Relaxed structures: YSi2

The outermost plane of Y on both faces of a (110) film of YSi2 was replaced by Sc, La or Lu. The film has 18 atoms in its cell. They relaxed, at the in-plane lattice that an earlier step gave it.

A (110) film of YSi2, about 8 Å thick, relaxed in PBEsol:
18
Lattice="5.538 0 0 -2.769 7.3195 0 0 0 19.9219" pbc="T T F"
Si 2.643 1.17 6.461
Si 0.126 6.149 6.461
Y 0 0 6.701
Si 4.207 2.445 7.705
Si -1.438 4.874 7.705
Y 1.385 3.66 7.886
Y 2.769 0 9.323
Si -0.051 1.207 9.305
Si 2.82 6.113 9.305
Si 1.436 2.453 10.617
Y -1.385 3.66 10.599
Si 1.333 4.867 10.617
Y 0 0 12.036
Si 2.716 1.215 12.216
Si 0.053 6.105 12.216
Y 1.385 3.66 13.221
Si 4.279 2.49 13.461
Si -1.51 4.83 13.461

A (110) film of YSi2, about 8 Å thick, with Sc for the outermost Y, relaxed in PBEsol:
18
Lattice="5.538 0 0 -2.769 7.3195 0 0 0 20.001" pbc="T T F"
Si 2.551 1.145 6.584
Si 0.218 6.175 6.584
Sc 0 0 6.929
Si 4.214 2.418 7.704
Si -1.445 4.902 7.704
Y 1.385 3.66 7.912
Y 2.769 0 9.41
Si -0.061 1.206 9.354
Si 2.83 6.114 9.354
Si 1.445 2.454 10.647
Y -1.385 3.66 10.591
Si 1.324 4.866 10.647
Y 0 0 12.089
Si 2.708 1.242 12.297
Si 0.061 6.078 12.297
Sc 1.385 3.66 13.072
Si 4.372 2.515 13.417
Si -1.603 4.805 13.417

A (110) film of YSi2, about 8 Å thick, with La for the outermost Y, relaxed in PBEsol:
18
Lattice="5.538 0 0 -2.769 7.3195 0 0 0 20.001" pbc="T T F"
La 0 0 6.522
Si 2.66 1.205 6.552
Si 0.109 6.115 6.552
Si 4.215 2.462 7.774
Si -1.446 4.858 7.774
Y 1.385 3.66 7.954
Si -0.029 1.201 9.323
Si 2.798 6.118 9.323
Y 2.769 0 9.354
Y -1.385 3.66 10.647
Si 1.413 2.458 10.678
Si 1.356 4.861 10.678
Y 0 0 12.047
Si 2.708 1.198 12.227
Si 0.061 6.122 12.227
Si 4.263 2.455 13.449
Si -1.494 4.865 13.449
La 1.385 3.66 13.479

A (110) film of YSi2, about 8 Å thick, with Lu for the outermost Y, relaxed in PBEsol:
18
Lattice="5.538 0 0 -2.769 7.3195 0 0 0 20.001" pbc="T T F"
Si 2.61 1.159 6.515
Si 0.159 6.16 6.515
Lu 0 0 6.825
Si 4.21 2.434 7.726
Si -1.441 4.886 7.726
Y 1.385 3.66 7.918
Y 2.769 0 9.381
Si -0.06 1.207 9.353
Si 2.829 6.112 9.353
Si 1.444 2.453 10.648
Y -1.385 3.66 10.62
Si 1.325 4.867 10.648
Y 0 0 12.083
Si 2.712 1.226 12.275
Si 0.057 6.094 12.275
Lu 1.385 3.66 13.176
Si 4.312 2.5 13.486
Si -1.543 4.819 13.486
